Relaxed structures: Ga2O3

In Ga2O3, one Ga atom in 16 was replaced by Ti, Co or Hg. All runs used one cell of 40 atoms, in which the atoms and the lattice relaxed.

Ga2O3 (R-3c), relaxed in SG4 (VASP):
{"group": "R-3c", "cell": {"a": 5.003, "c": 13.451}, "sites": [["Ga", "12c", 0, 0, 0.1442], ["O", "18e", 0, 0.303, 0.75]]}

Ga2O3 (R-3c), relaxed in r2SCAN+rVV10 (our DFT code):
{"group": "R-3c", "cell": {"a": 4.975, "c": 13.401}, "sites": [["Ga", "12c", 0, 0, 0.1445], ["O", "18e", 0, 0.3036, 0.75]]}

Ga2O3 (R-3c), relaxed in PBE0 (our DFT code):
{"group": "R-3c", "cell": {"a": 4.981, "c": 13.438}, "sites": [["Ga", "12c", 0, 0, 0.1446], ["O", "18e", 0, 0.3036, 0.75]]}

Ti substituting for Ga in Ga2O3 (R-3c), 1 in 16, spin-polarized, relaxed in r2SCAN (our DFT code):
{"group": "R3", "cell": {"a": 9.996, "c": 13.489}, "sites": [["Ga", "3a", 0, 0, 0.1452], ["Ga", "3a", 0, 0, 0.3555], ["Ga", "3a", 0, 0, 0.8578], ["Ga", "9b", 0.0003, 0.4994, 0.1447], ["Ga", "9b", 0.0016, 0.5012, 0.8547], ["Ga", "9b", 0.1667, 0.334, 0.9777], ["Ga", "9b", 0.1669, 0.8316, 0.6888], ["O", "9b", 0.0005, 0.652, 0.2507], ["O", "9b", 0.0006, 0.3478, 0.7489], ["O", "9b", 0.0008, 0.8468, 0.7515], ["O", "9b", 0.015, 0.185, 0.581], ["O", "9b", 0.0156, 0.8342, 0.0837], ["O", "9b", 0.1516, 0.0003, 0.2498], ["O", "9b", 0.1667, 0.6817, 0.0832], ["O", "9b", 0.1671, 0.4861, 0.5837], ["Ti", "3a", 0, 0, 0.6461]]}

Ti substituting for Ga in Ga2O3 (R-3c), 1 in 16, spin-polarized, relaxed in PBEsol (our DFT code):
{"group": "R3", "cell": {"a": 10.032, "c": 13.502}, "sites": [["Ga", "3a", 0, 0, 0.145], ["Ga", "3a", 0, 0, 0.3559], ["Ga", "3a", 0, 0, 0.8586], ["Ga", "9b", 0.0012, 0.5011, 0.8549], ["Ga", "9b", 0.1664, 0.3335, 0.4776], ["Ga", "9b", 0.167, 0.3342, 0.9774], ["Ga", "9b", 0.1671, 0.8316, 0.6894], ["O", "9b", 0, 0.1513, 0.2498], ["O", "9b", 0.0001, 0.3479, 0.7492], ["O", "9b", 0.0002, 0.651, 0.2504], ["O", "9b", 0.0011, 0.8485, 0.7509], ["O", "9b", 0.0145, 0.1817, 0.5818], ["O", "9b", 0.0162, 0.8343, 0.0835], ["O", "9b", 0.1663, 0.6818, 0.0831], ["O", "9b", 0.1666, 0.4847, 0.5836], ["Ti", "3a", 0, 0, 0.6461]]}

Ti substituting for Ga in Ga2O3 (R-3c), 1 in 16, spin-polarized, relaxed in r2SCAN+rVV10 (our DFT code):
{"group": "R3", "cell": {"a": 9.978, "c": 13.447}, "sites": [["Ga", "3a", 0, 0, 0.145], ["Ga", "3a", 0, 0, 0.3556], ["Ga", "3a", 0, 0, 0.8578], ["Ga", "9b", 0.0003, 0.4994, 0.1446], ["Ga", "9b", 0.0016, 0.5011, 0.8547], ["Ga", "9b", 0.1667, 0.334, 0.9776], ["Ga", "9b", 0.167, 0.8317, 0.6888], ["O", "9b", 0.0006, 0.6521, 0.2507], ["O", "9b", 0.0006, 0.3479, 0.7489], ["O", "9b", 0.0009, 0.8469, 0.7516], ["O", "9b", 0.015, 0.1851, 0.5811], ["O", "9b", 0.0157, 0.8341, 0.0836], ["O", "9b", 0.1516, 0.0004, 0.2498], ["O", "9b", 0.1667, 0.6817, 0.0833], ["O", "9b", 0.167, 0.486, 0.5837], ["Ti", "3a", 0, 0, 0.646]]}

Co substituting for Ga in Ga2O3 (R-3c), 1 in 16, relaxed in r2SCAN (our DFT code):
{"group": "R3", "cell": {"a": 9.946, "c": 13.406}, "sites": [["Co", "3a", 0, 0, 0.6552], ["Ga", "3a", 0, 0, 0.1438], ["Ga", "3a", 0, 0, 0.3551], ["Ga", "3a", 0, 0, 0.8568], ["Ga", "9b", 0.0016, 0.5003, 0.1445], ["Ga", "9b", 0.002, 0.5001, 0.3542], ["Ga", "9b", 0.1664, 0.8328, 0.9784], ["Ga", "9b", 0.1679, 0.832, 0.19], ["O", "9b", 0.0007, 0.1525, 0.2499], ["O", "9b", 0.0135, 0.832, 0.0825], ["O", "9b", 0.0147, 0.1774, 0.5851], ["O", "9b", 0.0156, 0.3336, 0.0838], ["O", "9b", 0.0162, 0.6812, 0.5816], ["O", "9b", 0.15, 0.1488, 0.7481], ["O", "9b", 0.1655, 0.4843, 0.5824], ["O", "9b", 0.1663, 0.6813, 0.0826]]}

Co substituting for Ga in Ga2O3 (R-3c), 1 in 16, relaxed in PBEsol (our DFT code):
{"group": "R3", "cell": {"a": 9.975, "c": 13.405}, "sites": [["Co", "3a", 0, 0, 0.6553], ["Ga", "3a", 0, 0, 0.1434], ["Ga", "3a", 0, 0, 0.3554], ["Ga", "3a", 0, 0, 0.8569], ["Ga", "9b", 0.0016, 0.5003, 0.1441], ["Ga", "9b", 0.0021, 0.5001, 0.3544], ["Ga", "9b", 0.1664, 0.8329, 0.9781], ["Ga", "9b", 0.1681, 0.8318, 0.1906], ["O", "9b", 0.0008, 0.1522, 0.2499], ["O", "9b", 0.0138, 0.8319, 0.0825], ["O", "9b", 0.015, 0.1766, 0.5855], ["O", "9b", 0.0162, 0.3336, 0.084], ["O", "9b", 0.0168, 0.6814, 0.5814], ["O", "9b", 0.1491, 0.1478, 0.7477], ["O", "9b", 0.1653, 0.4836, 0.5823], ["O", "9b", 0.1663, 0.6818, 0.0826]]}

Co substituting for Ga in Ga2O3 (R-3c), 1 in 16, relaxed in SG4 (VASP):
{"group": "R3", "cell": {"a": 9.981, "c": 13.408}, "sites": [["Co", "3a", 0, 0, 0.6554], ["Ga", "3a", 0, 0, 0.1433], ["Ga", "3a", 0, 0, 0.3555], ["Ga", "3a", 0, 0, 0.8571], ["Ga", "9b", 0.0017, 0.5003, 0.1439], ["Ga", "9b", 0.0023, 0.5001, 0.3545], ["Ga", "9b", 0.1664, 0.8328, 0.978], ["Ga", "9b", 0.1681, 0.8318, 0.1907], ["O", "9b", 0.0008, 0.1523, 0.2499], ["O", "9b", 0.0137, 0.8318, 0.0825], ["O", "9b", 0.0149, 0.1765, 0.5855], ["O", "9b", 0.0161, 0.3336, 0.084], ["O", "9b", 0.0167, 0.6813, 0.5813], ["O", "9b", 0.1492, 0.1479, 0.7477], ["O", "9b", 0.1653, 0.4837, 0.5823], ["O", "9b", 0.1663, 0.6817, 0.0826]]}

Co substituting for Ga in Ga2O3 (R-3c), 1 in 16, relaxed in r2SCAN+rVV10 (our DFT code):
{"group": "R3", "cell": {"a": 9.927, "c": 13.364}, "sites": [["Co", "3a", 0, 0, 0.6551], ["Ga", "3a", 0, 0, 0.1438], ["Ga", "3a", 0, 0, 0.3553], ["Ga", "3a", 0, 0, 0.8569], ["Ga", "9b", 0.0016, 0.5003, 0.1444], ["Ga", "9b", 0.002, 0.5001, 0.3543], ["Ga", "9b", 0.1664, 0.8329, 0.9783], ["Ga", "9b", 0.1678, 0.832, 0.1901], ["O", "9b", 0.0008, 0.1525, 0.2499], ["O", "9b", 0.0135, 0.832, 0.0826], ["O", "9b", 0.0147, 0.1773, 0.585], ["O", "9b", 0.0156, 0.3336, 0.0838], ["O", "9b", 0.0163, 0.6812, 0.5816], ["O", "9b", 0.1501, 0.1488, 0.748], ["O", "9b", 0.1655, 0.4842, 0.5824], ["O", "9b", 0.1663, 0.6814, 0.0826]]}

Co substituting for Ga in Ga2O3 (R-3c), 1 in 16, relaxed in PBE0 (our DFT code):
{"group": "R3", "cell": {"a": 9.936, "c": 13.4}, "sites": [["Co", "3a", 0, 0, 0.6555], ["Ga", "3a", 0, 0, 0.1437], ["Ga", "3a", 0, 0, 0.3551], ["Ga", "3a", 0, 0, 0.8571], ["Ga", "9b", 0.0015, 0.5003, 0.1445], ["Ga", "9b", 0.0021, 0.5, 0.3542], ["Ga", "9b", 0.1663, 0.8327, 0.9784], ["Ga", "9b", 0.168, 0.3362, 0.1902], ["O", "9b", 0.0008, 0.1526, 0.2499], ["O", "9b", 0.0134, 0.8319, 0.0824], ["O", "9b", 0.0146, 0.1768, 0.5852], ["O", "9b", 0.0157, 0.3337, 0.0839], ["O", "9b", 0.0162, 0.6812, 0.5816], ["O", "9b", 0.1497, 0.1483, 0.7477], ["O", "9b", 0.1655, 0.4842, 0.5824], ["O", "9b", 0.1662, 0.6813, 0.0826]]}

Co substituting for Ga in Ga2O3 (R-3c), 1 in 16, relaxed in HSE06 (our DFT code):
{"group": "R3", "cell": {"a": 9.936, "c": 13.404}, "sites": [["Co", "3a", 0, 0, 0.6555], ["Ga", "3a", 0, 0, 0.1438], ["Ga", "3a", 0, 0, 0.355], ["Ga", "3a", 0, 0, 0.857], ["Ga", "9b", 0.0015, 0.5003, 0.1446], ["Ga", "9b", 0.0021, 0.5001, 0.3541], ["Ga", "9b", 0.1663, 0.8327, 0.9784], ["Ga", "9b", 0.168, 0.3361, 0.1901], ["O", "9b", 0.0008, 0.1526, 0.2499], ["O", "9b", 0.0134, 0.8319, 0.0824], ["O", "9b", 0.0146, 0.1769, 0.5852], ["O", "9b", 0.0157, 0.3337, 0.0839], ["O", "9b", 0.0162, 0.6812, 0.5816], ["O", "9b", 0.1497, 0.1483, 0.7477], ["O", "9b", 0.1655, 0.4842, 0.5824], ["O", "9b", 0.1662, 0.6812, 0.0826]]}

Hg substituting for Ga in Ga2O3 (R-3c), 1 in 16, spin-polarized, relaxed in r2SCAN (our DFT code):
{"group": "R3", "cell": {"a": 10.069, "c": 13.541}, "sites": [["Ga", "3a", 0, 0, 0.1461], ["Ga", "3a", 0, 0, 0.3563], ["Ga", "3a", 0, 0, 0.8539], ["Ga", "9b", 0, 0.4971, 0.1428], ["Ga", "9b", 0.0001, 0.4986, 0.6436], ["Ga", "9b", 0.0066, 0.5053, 0.8537], ["Ga", "9b", 0.1681, 0.8292, 0.6884], ["Hg", "3a", 0, 0, 0.6321], ["O", "9b", 0.002, 0.6542, 0.2533], ["O", "9b", 0.0029, 0.3499, 0.7472], ["O", "9b", 0.0048, 0.8422, 0.7569], ["O", "9b", 0.0164, 0.8355, 0.0847], ["O", "9b", 0.0171, 0.2074, 0.579], ["O", "9b", 0.1507, 0.0019, 0.2506], ["O", "9b", 0.1683, 0.6819, 0.086], ["O", "9b", 0.1697, 0.4904, 0.5843]]}

Hg substituting for Ga in Ga2O3 (R-3c), 1 in 16, spin-polarized, relaxed in PBEsol (our DFT code):
{"group": "R3", "cell": {"a": 10.097, "c": 13.544}, "sites": [["Ga", "3a", 0, 0, 0.1456], ["Ga", "3a", 0, 0, 0.3566], ["Ga", "3a", 0, 0, 0.8543], ["Ga", "9b", 0.0001, 0.4987, 0.6433], ["Ga", "9b", 0.0002, 0.4976, 0.1426], ["Ga", "9b", 0.0063, 0.5049, 0.854], ["Ga", "9b", 0.1682, 0.8294, 0.6888], ["Hg", "3a", 0, 0, 0.6324], ["O", "9b", 0.002, 0.6538, 0.2531], ["O", "9b", 0.0026, 0.3502, 0.7474], ["O", "9b", 0.005, 0.8428, 0.7569], ["O", "9b", 0.0168, 0.8356, 0.0844], ["O", "9b", 0.0176, 0.207, 0.5793], ["O", "9b", 0.1504, 0.0019, 0.2505], ["O", "9b", 0.1682, 0.6824, 0.0858], ["O", "9b", 0.1696, 0.4897, 0.5842]]}

Hg substituting for Ga in Ga2O3 (R-3c), 1 in 16, spin-polarized, relaxed in r2SCAN+rVV10 (our DFT code):
{"group": "R3", "cell": {"a": 10.05, "c": 13.493}, "sites": [["Ga", "3a", 0, 0, 0.1458], ["Ga", "3a", 0, 0, 0.3564], ["Ga", "3a", 0, 0, 0.8537], ["Ga", "9b", 0.0003, 0.4987, 0.6434], ["Ga", "9b", 0.0066, 0.5053, 0.8538], ["Ga", "9b", 0.1638, 0.3334, 0.476], ["Ga", "9b", 0.1681, 0.8293, 0.6886], ["Hg", "3a", 0, 0, 0.6314], ["O", "9b", 0.0021, 0.6542, 0.2533], ["O", "9b", 0.0028, 0.35, 0.7474], ["O", "9b", 0.0049, 0.8424, 0.7568], ["O", "9b", 0.0164, 0.8355, 0.0846], ["O", "9b", 0.0171, 0.2077, 0.5794], ["O", "9b", 0.1508, 0.0021, 0.2505], ["O", "9b", 0.1683, 0.6819, 0.0863], ["O", "9b", 0.1699, 0.4905, 0.5842]]}

Hg substituting for Ga in Ga2O3 (R-3c), 1 in 16, spin-polarized, relaxed in PBE0 (our DFT code):
{"group": "R3", "cell": {"a": 10.06, "c": 13.54}, "sites": [["Ga", "3a", 0, 0, 0.146], ["Ga", "3a", 0, 0, 0.3563], ["Ga", "3a", 0, 0, 0.8551], ["Ga", "9b", 0.0003, 0.4974, 0.1427], ["Ga", "9b", 0.0063, 0.5053, 0.8536], ["Ga", "9b", 0.1652, 0.3334, 0.9768], ["Ga", "9b", 0.1682, 0.829, 0.6883], ["Hg", "3a", 0, 0, 0.6343], ["O", "9b", 0.002, 0.6542, 0.2534], ["O", "9b", 0.0026, 0.3494, 0.747], ["O", "9b", 0.0049, 0.8423, 0.757], ["O", "9b", 0.0166, 0.8357, 0.0847], ["O", "9b", 0.017, 0.2056, 0.5786], ["O", "9b", 0.1508, 0.0019, 0.2503], ["O", "9b", 0.1682, 0.682, 0.0857], ["O", "9b", 0.1695, 0.4901, 0.5844]]}

Hg substituting for Ga in Ga2O3 (R-3c), 1 in 16, spin-polarized, relaxed in HSE06 (our DFT code):
{"group": "R3", "cell": {"a": 10.061, "c": 13.545}, "sites": [["Ga", "3a", 0, 0, 0.1461], ["Ga", "3a", 0, 0, 0.3562], ["Ga", "3a", 0, 0, 0.855], ["Ga", "9b", 0.0003, 0.4975, 0.1428], ["Ga", "9b", 0.0063, 0.5052, 0.8536], ["Ga", "9b", 0.1653, 0.3335, 0.9769], ["Ga", "9b", 0.1683, 0.829, 0.6882], ["Hg", "3a", 0, 0, 0.6344], ["O", "9b", 0.0021, 0.6542, 0.2534], ["O", "9b", 0.0026, 0.3494, 0.7471], ["O", "9b", 0.005, 0.8423, 0.757], ["O", "9b", 0.0166, 0.8356, 0.0847], ["O", "9b", 0.017, 0.2056, 0.5786], ["O", "9b", 0.1508, 0.0019, 0.2503], ["O", "9b", 0.1682, 0.682, 0.0857], ["O", "9b", 0.1695, 0.4901, 0.5844]]}
